Relaxed structures: LaAg4Al2

In LaAg4Al2, every Al atom was replaced by Si, Zn or Ga. Each began in the structure of LaAg4Al2, and the atoms and the lattice relaxed within its symmetry.

LaAg4Al2 (I4/mmm), relaxed in rMS-RPBEl (VASP):
{"group": "I4/mmm", "cell": {"a": 7.024, "c": 5.472}, "sites": [["Ag", "8h", 0.1965, 0.1965, 0.5], ["Al", "4d", 0, 0.5, 0.25], ["La", "2a", 0, 0, 0]]}

LaAg4Al2 (I4/mmm), relaxed in r2SCAN+D3(BJ)-ATM+SOC (our DFT code):
{"group": "I4/mmm", "cell": {"a": 6.996, "c": 5.439}, "sites": [["Ag", "8h", 0.1965, 0.1965, 0.5], ["Al", "4d", 0, 0.5, 0.25], ["La", "2a", 0, 0, 0]]}

LaAg4Al2 (I4/mmm), relaxed in HSE06 (our DFT code):
{"group": "I4/mmm", "cell": {"a": 7.061, "c": 5.489}, "sites": [["Ag", "8h", 0.1957, 0.1957, 0.5], ["Al", "4d", 0, 0.5, 0.25], ["La", "2a", 0, 0, 0]]}

LaAg4Si2 (I4/mmm), unstable to distortion according to a learned potential, relaxed in PBEsol (our DFT code):
{"group": "I4/mmm", "cell": {"a": 6.944, "c": 5.359}, "sites": [["Ag", "8h", 0.1963, 0.1963, 0.5], ["La", "2a", 0, 0, 0], ["Si", "4d", 0, 0.5, 0.25]]}

LaAg4Si2 (I4/mmm), unstable to distortion according to a learned potential, relaxed in r2SCAN+D3(BJ)-ATM+SOC (our DFT code):
{"group": "I4/mmm", "cell": {"a": 6.979, "c": 5.403}, "sites": [["Ag", "8h", 0.1958, 0.1958, 0.5], ["La", "2a", 0, 0, 0], ["Si", "4d", 0, 0.5, 0.25]]}

LaAg4Si2 (I4/mmm), unstable to distortion according to a learned potential, relaxed in HSE06 (our DFT code):
{"group": "I4/mmm", "cell": {"a": 7.045, "c": 5.431}, "sites": [["Ag", "8h", 0.1952, 0.1952, 0.5], ["La", "2a", 0, 0, 0], ["Si", "4d", 0, 0.5, 0.25]]}

LaAg4Zn2 (I4/mmm), relaxed in PBEsol (our DFT code):
{"group": "I4/mmm", "cell": {"a": 6.975, "c": 5.301}, "sites": [["Ag", "8h", 0.1959, 0.1959, 0.5], ["La", "2a", 0, 0, 0], ["Zn", "4d", 0, 0.5, 0.25]]}

LaAg4Zn2 (I4/mmm), relaxed in r2SCAN+D3(BJ)-ATM+SOC (our DFT code):
{"group": "I4/mmm", "cell": {"a": 7.017, "c": 5.337}, "sites": [["Ag", "8h", 0.1957, 0.1957, 0.5], ["La", "2a", 0, 0, 0], ["Zn", "4d", 0, 0.5, 0.25]]}

LaAg4Zn2 (I4/mmm), relaxed in HSE06 (our DFT code):
{"group": "I4/mmm", "cell": {"a": 7.116, "c": 5.408}, "sites": [["Ag", "8h", 0.1949, 0.1949, 0.5], ["La", "2a", 0, 0, 0], ["Zn", "4d", 0, 0.5, 0.25]]}

LaAg4Ga2 (I4/mmm), relaxed in PBEsol (our DFT code):
{"group": "I4/mmm", "cell": {"a": 6.998, "c": 5.381}, "sites": [["Ag", "8h", 0.1955, 0.1955, 0.5], ["Ga", "4d", 0, 0.5, 0.25], ["La", "2a", 0, 0, 0]]}

LaAg4Ga2 (I4/mmm), relaxed in rMS-RPBEl (VASP):
{"group": "I4/mmm", "cell": {"a": 7.063, "c": 5.436}, "sites": [["Ag", "8h", 0.1953, 0.1953, 0.5], ["Ga", "4d", 0, 0.5, 0.25], ["La", "2a", 0, 0, 0]]}

LaAg4Ga2 (I4/mmm), relaxed in r2SCAN+D3(BJ)-ATM+SOC (our DFT code):
{"group": "I4/mmm", "cell": {"a": 7.037, "c": 5.413}, "sites": [["Ag", "8h", 0.1954, 0.1954, 0.5], ["Ga", "4d", 0, 0.5, 0.25], ["La", "2a", 0, 0, 0]]}

LaAg4Ga2 (I4/mmm), relaxed in HSE06 (our DFT code):
{"group": "I4/mmm", "cell": {"a": 7.107, "c": 5.468}, "sites": [["Ag", "8h", 0.1945, 0.1945, 0.5], ["Ga", "4d", 0, 0.5, 0.25], ["La", "2a", 0, 0, 0]]}

LaAg4Zn2 (I4/mmm), held on the lattice of LaAg4Al2, relaxed in r2SCAN (our DFT code):
{"group": "I4/mmm", "cell": {"a": 7.028, "c": 5.463}, "sites": [["Ag", "8h", 0.1958, 0.1958, 0.5], ["La", "2a", 0, 0, 0], ["Zn", "4d", 0, 0.5, 0.25]]}

LaAg4Zn2 (I4/mmm), held on the lattice of LaAg4Al2, relaxed in PBEsol (our DFT code):
{"group": "I4/mmm", "cell": {"a": 6.963, "c": 5.414}, "sites": [["Ag", "8h", 0.1961, 0.1961, 0.5], ["La", "2a", 0, 0, 0], ["Zn", "4d", 0, 0.5, 0.25]]}

LaAg4Zn2 (I4/mmm), held on the lattice of LaAg4Al2, relaxed in r2SCAN+D3(BJ)-ATM+SOC (our DFT code):
{"group": "I4/mmm", "cell": {"a": 6.996, "c": 5.439}, "sites": [["Ag", "8h", 0.196, 0.196, 0.5], ["La", "2a", 0, 0, 0], ["Zn", "4d", 0, 0.5, 0.25]]}

LaAg4Zn2 (I4/mmm), held on the lattice of LaAg4Al2, relaxed in HSE06 (our DFT code):
{"group": "I4/mmm", "cell": {"a": 7.061, "c": 5.488}, "sites": [["Ag", "8h", 0.1954, 0.1954, 0.5], ["La", "2a", 0, 0, 0], ["Zn", "4d", 0, 0.5, 0.25]]}
